Relaxed structures: BaCoSe2O8

One point defect at a time was put into BaCoSe2O8: O vacancy (4-fold site); F interstitial. The perfect cell has 36 atoms. Its lattice was held, and the atoms relaxed.

A neutral O vacancy (4-fold site) in BaCoSe2O8 (R-3), 36-atom cell, spin-polarized, relaxed in r2SCAN:
35
Lattice="0 2.906 -7.4829 -7.5499 -4.3589 0 0 8.7179 0" pbc="T T T"
Ba -4.899 2.818 -7.439
Ba -2.642 7.17 -7.433
O -5.029 -0.037 -7.031
O -2.535 4.34 -7.036
Se -7.536 4.404 -5.659
Se -5.028 -0.016 -5.366
Se -2.522 4.347 -5.371
O -0.745 7.348 -5.093
O -5.827 1.379 -4.983
O -5.978 4.42 -4.983
O -0.92 4.419 -4.979
O -0.833 10.074 -4.994
O -5.811 -1.396 -4.921
O -3.435 0.002 -4.934
O -3.26 2.94 -4.925
O -3.376 5.688 -4.932
Co -0.01 5.909 -3.854
Co -2.444 1.42 -3.758
Co -5.096 5.757 -3.73
O -6.79 0.018 -2.597
O -1.659 5.894 -2.593
O -4.188 1.538 -2.514
O -6.656 2.86 -2.544
O -1.587 2.873 -2.502
O -1.763 8.657 -2.467
O -6.707 -2.735 -2.413
O -4.328 4.282 -2.432
O -4.086 7.171 -2.446
Se -7.547 -1.347 -2.075
Se -5.079 2.853 -2.062
Se -2.478 7.22 -2.066
O -5.154 2.79 -0.4
O -0.003 3.124 -0.412
O -2.388 7.156 -0.403
Ba -0.01 0.164 -0.015

A neutral O vacancy (4-fold site) in BaCoSe2O8 (R-3), 36-atom cell, spin-polarized, relaxed in PBEsol:
35
Lattice="0 2.8881 -7.4467 -7.5035 -4.3321 0 0 8.6643 0" pbc="T T T"
Ba -4.846 2.78 -7.404
Ba -2.646 7.108 -7.392
O -4.995 -0.046 -7.003
O -2.525 4.308 -7.012
Se -7.485 4.392 -5.62
Se -4.996 -0.02 -5.323
Se -2.507 4.317 -5.331
O -0.737 7.279 -5.071
O -5.804 1.399 -4.96
O -0.879 4.404 -4.961
O -5.79 -1.417 -4.881
O -3.383 -0.001 -4.897
O -3.248 2.887 -4.893
O -5.919 4.408 -4.924
O -3.383 5.672 -4.901
O -0.855 10.03 -4.941
Co -0.006 5.874 -3.849
Co -2.435 1.41 -3.731
Co -5.063 5.725 -3.7
O -6.735 0.052 -2.613
O -6.649 2.839 -2.555
O -1.631 5.838 -2.62
O -1.743 -0.027 -2.456
O -4.143 1.501 -2.511
O -1.607 2.855 -2.501
O -6.647 -2.731 -2.4
O -4.296 4.275 -2.416
O -4.086 7.12 -2.431
Se -7.501 -1.323 -2.081
Se -5.055 2.826 -2.062
Se -2.455 7.172 -2.069
O -5.145 2.752 -0.387
O -0.004 3.132 -0.404
O -2.348 7.094 -0.394
Ba -0.012 0.194 -0.033

A neutral F interstitial in BaCoSe2O8 (R-3), 36-atom cell, spin-polarized, relaxed in r2SCAN:
37
Lattice="0 2.906 -7.4829 -7.5499 -4.3589 0 0 8.7179 0" pbc="T T T"
O -5.034 0.005 -7.118
O -0.023 8.895 -7.149
O -2.782 4.369 -6.87
Se -5.036 0.028 -5.464
Se -0.008 8.748 -5.513
Se -2.566 4.34 -5.249
O -0.632 7.239 -5.242
O -5.912 1.371 -5.055
O -0.92 4.515 -5.085
O -5.778 -1.382 -4.999
O -3.465 0.13 -5.004
O -5.968 4.47 -5.024
O -0.879 10.015 -4.911
O -3.208 2.901 -4.765
O -3.342 5.714 -4.731
Co -5.102 5.82 -3.771
Co -0.004 5.826 -3.816
Co -2.42 1.396 -3.488
O -1.798 8.204 -3.153
O -1.453 3.154 -2.89
O -6.728 -2.735 -2.567
O -6.667 0.023 -2.621
O -4.304 1.539 -2.628
O -6.698 2.875 -2.622
O -4.367 4.303 -2.572
O -1.683 5.717 -2.456
O -4.172 7.074 -2.487
Se -7.525 -1.327 -2.197
Se -2.533 7.112 -2.198
Se -5.112 2.895 -2.144
F -1.913 1.247 -1.588
O -2.472 7.389 -0.573
O -5.097 2.884 -0.499
O -0.054 3.061 -0.546
Ba -4.988 0.005 -0.1
Ba -0.131 0.146 -0.084
Ba -2.539 4.255 -0.031

A neutral F interstitial in BaCoSe2O8 (R-3), 36-atom cell, spin-polarized, relaxed in PBEsol:
37
Lattice="0 2.8881 -7.4467 -7.5035 -4.3321 0 0 8.6643 0" pbc="T T T"
O -5.033 0.013 -7.108
O -0.027 8.821 -7.125
O -2.783 4.362 -6.853
Se -0.003 8.685 -5.476
Se -5.006 0.025 -5.443
Se -2.564 4.318 -5.22
O -0.636 7.16 -5.205
O -0.895 4.485 -5.064
O -3.414 0.119 -5.014
O -5.87 1.385 -5.005
O -5.901 4.431 -4.99
O -5.756 7.263 -4.978
O -0.878 9.976 -4.891
O -3.217 2.863 -4.75
O -3.336 5.714 -4.697
Co -0.001 5.774 -3.805
Co -5.074 5.793 -3.748
Co -2.398 1.393 -3.482
O -1.785 8.18 -3.163
O -1.493 3.144 -2.884
O -6.68 -2.748 -2.559
O -6.639 0.028 -2.627
O -4.23 1.501 -2.569
O -6.674 2.837 -2.628
O -4.328 4.301 -2.56
O -1.653 5.678 -2.457
O -4.178 7.049 -2.474
Se -7.502 -1.337 -2.184
Se -2.521 7.08 -2.194
Se -5.075 2.875 -2.133
F -1.8 1.236 -1.559
O -2.462 7.347 -0.554
O -5.087 2.882 -0.477
O -0.052 3.057 -0.523
Ba -4.966 0.005 -0.111
Ba -0.119 0.132 -0.061
Ba -2.519 4.245 -0.025
